Crystal record: PbGeMoO6 (P312)

This crystal was modelled from SrGeMoO6 (P312; itself made from PbAs2O6 by substitution) by replacing Sr by Pb.

How was it computed?
The geometry is from PBE (GPAW, 800 eV cutoff) under symmetry constraints. Single-point runs followed with G0W0@PBE (VASP) and r2SCAN (VASP). Values from the machine-learned potential PET-MAD-S 1.6 follow a separate relaxation.

Computing times, on virtual CPUs of a shared server
Method | k-points | One run
PBE (GPAW) | 6×6×5 | 4 min on 2 CPUs
r2SCAN (VASP) | 6×6×5 | not given
HSE03 (VASP) | 3×3×3 | not given
G0W0@PBE (VASP) | 3×3×2 | not given
PET-MAD-S 1.6 | n/a | under 1 s on 1 CPU
One run is the wall time to compute the 9-atom cell from scratch, at fixed geometry with those k-points, plus any analysis of its bands, orbitals and charges, which differs between methods.

The G0W0@PBE gap is rough, as its k-mesh is coarse. Spin-orbit coupling is left out of the properties listed below, though the crystal holds Pb.

Where are the atoms?
The crystal is trigonal, P312 (No. 149), with a = 5.172 Å, c = 5.385 Å. Its sites are O 6l (0.3343, 0.0558, 0.300); Ge 1f (2/3, 1/3, 1/2); Pb 1c (1/3, 2/3, 0); Mo 1b (0, 0, 1/2). Ge has 6 O at 1.93 Å; Mo has 6 O at 1.93 Å; Pb has 6 O at 2.58 Å.

What is known of its stability?
At 0 K, PBE finds it unstable, with imaginary vibration at the zone centre (down to 98i cm⁻¹).

What does the calculation predict?
Property | Method and value
Band gap (eV) | PBE gives 0.70, G0W0@PBE gives 2.08, r2SCAN gives 0.96
Formation energy (eV/atom) | PBE gives −1.649
Volume per atom (Å³) | PBE gives 13.86, PET-MAD-S 1.6 gives 13.48
Bulk modulus (GPa) | PBE gives 95, PET-MAD-S 1.6 gives 104
Harmonic-mean hole mass (m_e) | PBE gives 0.64, r2SCAN gives 0.65
Shear modulus (GPa) | PBE gives 36, PET-MAD-S 1.6 gives 40

In PBE the gap is nearly direct; the valence edge is mainly O p and Pb s; the conduction edge is mainly Mo d.